Relaxed structures: TaTiIr10

In TaTiIr10, every Ir atom was replaced by Co, Ru or Pt. Each began in the structure of TaTiIr10, and the atoms and the lattice relaxed within its symmetry.

TaTiCo10 (Pmmm), spin-polarized, relaxed in PBEsol (VASP):
{"group": "Pmmm", "cell": {"a": 3.519, "b": 3.523, "c": 10.711}, "sites": [["Co", "1d", 0.5, 0, 0.5], ["Co", "1f", 0.5, 0.5, 0], ["Co", "2q", 0, 0, 0.3277], ["Co", "2r", 0, 0.5, 0.1762], ["Co", "2s", 0.5, 0, 0.1763], ["Co", "2t", 0.5, 0.5, 0.3272], ["Ta", "1a", 0, 0, 0], ["Ti", "1g", 0, 0.5, 0.5]]}

TaTiRu10 (Pmmm), relaxed in PBEsol (VASP):
{"group": "Pmmm", "cell": {"a": 3.776, "b": 3.794, "c": 11.65}, "sites": [["Ru", "1d", 0.5, 0, 0.5], ["Ru", "1f", 0.5, 0.5, 0], ["Ru", "2q", 0, 0, 0.3274], ["Ru", "2r", 0, 0.5, 0.176], ["Ru", "2s", 0.5, 0, 0.1737], ["Ru", "2t", 0.5, 0.5, 0.3288], ["Ta", "1a", 0, 0, 0], ["Ti", "1g", 0, 0.5, 0.5]]}

TaTiPt10 (Pmmm), relaxed in PBEsol (VASP):
{"group": "Pmmm", "cell": {"a": 3.882, "b": 3.961, "c": 11.775}, "sites": [["Pt", "1f", 0.5, 0.5, 0], ["Pt", "1g", 0, 0.5, 0.5], ["Pt", "2q", 0, 0, 0.3428], ["Pt", "2r", 0, 0.5, 0.1659], ["Pt", "2s", 0.5, 0, 0.1612], ["Pt", "2t", 0.5, 0.5, 0.3358], ["Ta", "1a", 0, 0, 0], ["Ti", "1d", 0.5, 0, 0.5]]}

TaTiPt10 (Pmmm), held on the lattice of TaTiIr10, relaxed in r2SCAN (VASP):
{"group": "Pmmm", "cell": {"a": 3.869, "b": 3.876, "c": 11.644}, "sites": [["Pt", "1f", 0.5, 0.5, 0], ["Pt", "1g", 0, 0.5, 0.5], ["Pt", "2q", 0, 0, 0.3421], ["Pt", "2r", 0, 0.5, 0.1664], ["Pt", "2s", 0.5, 0, 0.1619], ["Pt", "2t", 0.5, 0.5, 0.3363], ["Ta", "1a", 0, 0, 0], ["Ti", "1d", 0.5, 0, 0.5]]}

TaTiPt10 (Pmmm), held on the lattice of TaTiIr10, relaxed in PBEsol (VASP):
{"group": "Pmmm", "cell": {"a": 3.85, "b": 3.852, "c": 11.582}, "sites": [["Pt", "1f", 0.5, 0.5, 0], ["Pt", "1g", 0, 0.5, 0.5], ["Pt", "2q", 0, 0, 0.3419], ["Pt", "2r", 0, 0.5, 0.1667], ["Pt", "2s", 0.5, 0, 0.1625], ["Pt", "2t", 0.5, 0.5, 0.3364], ["Ta", "1a", 0, 0, 0], ["Ti", "1d", 0.5, 0, 0.5]]}
